Relaxed structures: LaAlO3

Hydrostatic pressure was applied to LaAlO3. The atoms and the lattice relaxed at each pressure.

LaAlO3 (R-3c), at 2 GPa, relaxed in PBEsol (Quantum ESPRESSO):
{"group": "R-3c", "cell": {"a": 5.341, "c": 13.019}, "sites": [["Al", "6b", 0, 0, 0], ["La", "6a", 0, 0, 0.25], ["O", "18e", 0, 0.4652, 0.25]]}

LaAlO3 (R-3c), at 2 GPa, relaxed in SCAN (VASP):
{"group": "R-3c", "cell": {"a": 5.34, "c": 13.044}, "sites": [["Al", "6b", 0, 0, 0], ["La", "6a", 0, 0, 0.25], ["O", "18e", 0, 0.4689, 0.25]]}

LaAlO3 (R-3c), at 4 GPa, relaxed in PBEsol (Quantum ESPRESSO):
{"group": "R-3c", "cell": {"a": 5.324, "c": 12.98}, "sites": [["Al", "6b", 0, 0, 0], ["La", "6a", 0, 0, 0.25], ["O", "18e", 0, 0.4667, 0.25]]}

LaAlO3 (R-3c), at 4 GPa, relaxed in SCAN (VASP):
{"group": "R-3c", "cell": {"a": 5.323, "c": 13.005}, "sites": [["Al", "6b", 0, 0, 0], ["La", "6a", 0, 0, 0.25], ["O", "18e", 0, 0.4703, 0.25]]}

LaAlO3 (R-3c), at 8 GPa, relaxed in PBEsol (Quantum ESPRESSO):
{"group": "R-3c", "cell": {"a": 5.291, "c": 12.906}, "sites": [["Al", "6b", 0, 0, 0], ["La", "6a", 0, 0, 0.25], ["O", "18e", 0, 0.4697, 0.25]]}

LaAlO3 (R-3c), at 8 GPa, relaxed in SCAN (VASP):
{"group": "R-3c", "cell": {"a": 5.292, "c": 12.932}, "sites": [["Al", "6b", 0, 0, 0], ["La", "6a", 0, 0, 0.25], ["O", "18e", 0, 0.4729, 0.25]]}
